Relaxed structures: Mo3Se4

Sheets with different numbers of (0001) layers were taken from layered Mo3Se4, stacked as in the bulk. Each sheet stands free in vacuum, and its atoms and in-plane lattice relaxed.

A sheet of Mo3Se4 (R-3m), 1 layer, relaxed in PBE+D3(BJ) (VASP):
7
Lattice="3.1236 0 0 -1.5618 2.7051 0 0 0 24.3508" pbc="T T F"
Se 0 0 6.49
Mo 1.562 0.902 8.197
Se 0 1.803 10.295
Mo 0 0 12.175
Se 1.562 0.902 14.056
Mo 0 1.803 16.154
Se 0 0 17.861

A sheet of Mo3Se4 (R-3m), 2 layers, relaxed in PBE+D3(BJ) (VASP):
14
Lattice="3.1249 0 0 -1.5624 2.7062 0 0 0 38.9089" pbc="T T F"
Se 0 0 6.496
Mo 1.562 0.902 8.202
Se 0 1.804 10.299
Mo 0 0 12.179
Se 1.562 0.902 14.059
Mo 0 1.804 16.151
Se 0 0 17.853
Se 1.562 0.902 21.056
Mo 0 1.804 22.758
Se 0 0 24.849
Mo 1.562 0.902 26.73
Se 0 1.804 28.61
Mo 0 0 30.707
Se 1.562 0.902 32.413
